Relaxed structures: Pb3ZnSTe2Se

A uniaxial stress strained Pb3ZnSTe2Se along [001]. Positive strain is tensile. Indices refer to the conventional cell of the ordered crystal (Pm). The atoms and the rest of the lattice relaxed, so that the only stress is the imposed one.

Pb3ZnSTe2Se (Pm), -2.4% uniaxial strain along [001], relaxed in HSE06:
{"group": "Pm", "cell": {"a": 7.56, "b": 4.4, "c": 7.649, "beta": 101.88}, "sites": [["Pb", "1a", 0.7306, 0, 0.7532], ["Pb", "1b", 0.2481, 0.5, 0.6922], ["Pb", "1b", 0.7307, 0.5, 0.266], ["S", "1b", 0.5641, 0.5, 0.5672], ["Se", "1a", 0.0643, 0, 0.4735], ["Te", "1a", 0.486, 0, 0.0552], ["Te", "1b", 0.0145, 0.5, 0.0113], ["Zn", "1a", 0.1619, 0, 0.1815]]}

Pb3ZnSTe2Se (Pm), -2.4% uniaxial strain along [001], relaxed in PBEsol:
{"group": "Pm", "cell": {"a": 7.388, "b": 4.377, "c": 7.48, "beta": 104.12}, "sites": [["Pb", "1a", 0.7347, 0, 0.7418], ["Pb", "1b", 0.2544, 0.5, 0.709], ["Pb", "1b", 0.7396, 0.5, 0.2696], ["S", "1b", 0.5528, 0.5, 0.552], ["Se", "1a", 0.0536, 0, 0.478], ["Te", "1a", 0.4821, 0, 0.0462], ["Te", "1b", 0.0156, 0.5, 0.0135], ["Zn", "1a", 0.1671, 0, 0.19]]}

Pb3ZnSTe2Se (Pm), -2.4% uniaxial strain along [001], relaxed in r2SCAN:
{"group": "Pm", "cell": {"a": 7.573, "b": 4.399, "c": 7.636, "beta": 101.98}, "sites": [["Pb", "1a", 0.7302, 0, 0.7534], ["Pb", "1b", 0.2471, 0.5, 0.6922], ["Pb", "1b", 0.7313, 0.5, 0.2674], ["S", "1b", 0.5623, 0.5, 0.5657], ["Se", "1a", 0.0654, 0, 0.4719], ["Te", "1a", 0.4854, 0, 0.0563], ["Te", "1b", 0.0156, 0.5, 0.0124], ["Zn", "1a", 0.1628, 0, 0.1807]]}

Pb3ZnSTe2Se (Pm), -1.2% uniaxial strain along [001], relaxed in HSE06:
{"group": "Pm", "cell": {"a": 7.61, "b": 4.387, "c": 7.654, "beta": 101.76}, "sites": [["Pb", "1a", 0.2444, 0, 0.2725], ["Pb", "1b", 0.3087, 0.5, 0.7515], ["Pb", "1b", 0.733, 0.5, 0.2688], ["S", "1b", 0.4333, 0.5, 0.4358], ["Se", "1a", 0.5267, 0, 0.9345], ["Te", "1a", 0.9423, 0, 0.5136], ["Te", "1b", 0.9915, 0.5, 0.9845], ["Zn", "1a", 0.82, 0, 0.8388]]}

Pb3ZnSTe2Se (Pm), -1.2% uniaxial strain along [001], relaxed in PBEsol:
{"group": "Pm", "cell": {"a": 7.436, "b": 4.365, "c": 7.479, "beta": 104.0}, "sites": [["Pb", "1a", 0.2555, 0, 0.2688], ["Pb", "1b", 0.2923, 0.5, 0.745], ["Pb", "1b", 0.73, 0.5, 0.2593], ["S", "1b", 0.4484, 0.5, 0.4468], ["Se", "1a", 0.5221, 0, 0.9457], ["Te", "1a", 0.9514, 0, 0.5177], ["Te", "1b", 0.9892, 0.5, 0.9831], ["Zn", "1a", 0.811, 0, 0.8336]]}

Pb3ZnSTe2Se (Pm), -1.2% uniaxial strain along [001], relaxed in r2SCAN:
{"group": "Pm", "cell": {"a": 7.596, "b": 4.386, "c": 7.667, "beta": 101.88}, "sites": [["Pb", "1a", 0.2441, 0, 0.2729], ["Pb", "1b", 0.3088, 0.5, 0.7523], ["Pb", "1b", 0.7317, 0.5, 0.2682], ["S", "1b", 0.4347, 0.5, 0.4376], ["Se", "1a", 0.5284, 0, 0.9335], ["Te", "1a", 0.9411, 0, 0.5143], ["Te", "1b", 0.9904, 0.5, 0.9834], ["Zn", "1a", 0.8208, 0, 0.8378]]}

Pb3ZnSTe2Se (Pm), +1.2% uniaxial strain along [001], relaxed in HSE06:
{"group": "Pm", "cell": {"a": 7.536, "b": 4.365, "c": 7.842, "beta": 101.56}, "sites": [["Pb", "1a", 0.2395, 0, 0.2774], ["Pb", "1b", 0.3107, 0.5, 0.7507], ["Pb", "1b", 0.7315, 0.5, 0.2696], ["S", "1b", 0.4334, 0.5, 0.4347], ["Se", "1a", 0.5271, 0, 0.9319], ["Te", "1a", 0.9378, 0, 0.5132], ["Te", "1b", 0.9972, 0.5, 0.9821], ["Zn", "1a", 0.823, 0, 0.8405]]}

Pb3ZnSTe2Se (Pm), +1.2% uniaxial strain along [001], relaxed in PBEsol:
{"group": "Pm", "cell": {"a": 7.354, "b": 4.341, "c": 7.661, "beta": 103.82}, "sites": [["Pb", "1a", 0.2498, 0, 0.2753], ["Pb", "1b", 0.2947, 0.5, 0.7441], ["Pb", "1b", 0.7289, 0.5, 0.2579], ["S", "1b", 0.4488, 0.5, 0.446], ["Se", "1a", 0.5226, 0, 0.9434], ["Te", "1a", 0.9466, 0, 0.517], ["Te", "1b", 0.9948, 0.5, 0.9813], ["Zn", "1a", 0.8138, 0, 0.8351]]}

Pb3ZnSTe2Se (Pm), +1.2% uniaxial strain along [001], relaxed in r2SCAN:
{"group": "Pm", "cell": {"a": 7.519, "b": 4.363, "c": 7.855, "beta": 101.71}, "sites": [["Pb", "1a", 0.2392, 0, 0.2778], ["Pb", "1b", 0.3103, 0.5, 0.751], ["Pb", "1b", 0.7304, 0.5, 0.2689], ["S", "1b", 0.4349, 0.5, 0.4366], ["Se", "1a", 0.5286, 0, 0.9312], ["Te", "1a", 0.9367, 0, 0.5142], ["Te", "1b", 0.9962, 0.5, 0.981], ["Zn", "1a", 0.8236, 0, 0.8394]]}

Pb3ZnSTe2Se (Pm), +2.4% uniaxial strain along [001], relaxed in HSE06:
{"group": "Pm", "cell": {"a": 7.501, "b": 4.356, "c": 7.936, "beta": 101.47}, "sites": [["Pb", "1a", 0.2369, 0, 0.2793], ["Pb", "1b", 0.3117, 0.5, 0.7505], ["Pb", "1b", 0.7308, 0.5, 0.2708], ["S", "1b", 0.4331, 0.5, 0.4337], ["Se", "1a", 0.5273, 0, 0.9306], ["Te", "1a", 0.9357, 0, 0.513], ["Te", "1b", 0.0001, 0.5, 0.9806], ["Zn", "1a", 0.8245, 0, 0.8414]]}

Pb3ZnSTe2Se (Pm), +2.4% uniaxial strain along [001], relaxed in PBEsol:
{"group": "Pm", "cell": {"a": 7.318, "b": 4.33, "c": 7.752, "beta": 103.77}, "sites": [["Pb", "1a", 0.2467, 0, 0.2782], ["Pb", "1b", 0.2961, 0.5, 0.7437], ["Pb", "1b", 0.7282, 0.5, 0.2576], ["S", "1b", 0.4486, 0.5, 0.4454], ["Se", "1a", 0.5231, 0, 0.942], ["Te", "1a", 0.944, 0, 0.5167], ["Te", "1b", 0.9979, 0.5, 0.9804], ["Zn", "1a", 0.8154, 0, 0.8359]]}

Pb3ZnSTe2Se (Pm), +2.4% uniaxial strain along [001], relaxed in r2SCAN:
{"group": "Pm", "cell": {"a": 7.482, "b": 4.353, "c": 7.949, "beta": 101.66}, "sites": [["Pb", "1a", 0.2368, 0, 0.2798], ["Pb", "1b", 0.3111, 0.5, 0.7506], ["Pb", "1b", 0.7298, 0.5, 0.2699], ["S", "1b", 0.4347, 0.5, 0.4358], ["Se", "1a", 0.5287, 0, 0.9299], ["Te", "1a", 0.9348, 0, 0.5141], ["Te", "1b", 0.9991, 0.5, 0.9795], ["Zn", "1a", 0.8249, 0, 0.8403]]}

Pb3ZnSTe2Se (Pm), +2.4% uniaxial strain along [001], other dimensions held, relaxed in HSE06:
{"group": "Pm", "cell": {"a": 7.582, "b": 4.376, "c": 7.934, "beta": 101.98}, "sites": [["Pb", "1a", 0.2348, 0, 0.2817], ["Pb", "1b", 0.3137, 0.5, 0.7501], ["Pb", "1b", 0.7298, 0.5, 0.2706], ["S", "1b", 0.4324, 0.5, 0.4344], ["Se", "1a", 0.5296, 0, 0.9273], ["Te", "1a", 0.9353, 0, 0.5122], ["Te", "1b", 0.9992, 0.5, 0.9813], ["Zn", "1a", 0.8253, 0, 0.8424]]}

Pb3ZnSTe2Se (Pm), +2.4% uniaxial strain along [001], other dimensions held, relaxed in PBEsol:
{"group": "Pm", "cell": {"a": 7.406, "b": 4.352, "c": 7.752, "beta": 104.22}, "sites": [["Pb", "1a", 0.2443, 0, 0.2804], ["Pb", "1b", 0.2978, 0.5, 0.7439], ["Pb", "1b", 0.7276, 0.5, 0.2582], ["S", "1b", 0.4476, 0.5, 0.4448], ["Se", "1a", 0.5253, 0, 0.939], ["Te", "1a", 0.9443, 0, 0.5162], ["Te", "1b", 0.997, 0.5, 0.9803], ["Zn", "1a", 0.816, 0, 0.8372]]}

Pb3ZnSTe2Se (Pm), +2.4% uniaxial strain along [001], other dimensions held, relaxed in r2SCAN:
{"group": "Pm", "cell": {"a": 7.565, "b": 4.375, "c": 7.947, "beta": 102.13}, "sites": [["Pb", "1a", 0.2349, 0, 0.2822], ["Pb", "1b", 0.3131, 0.5, 0.7504], ["Pb", "1b", 0.7287, 0.5, 0.2698], ["S", "1b", 0.4341, 0.5, 0.4362], ["Se", "1a", 0.531, 0, 0.9267], ["Te", "1a", 0.9343, 0, 0.5132], ["Te", "1b", 0.9982, 0.5, 0.9801], ["Zn", "1a", 0.8258, 0, 0.8414]]}
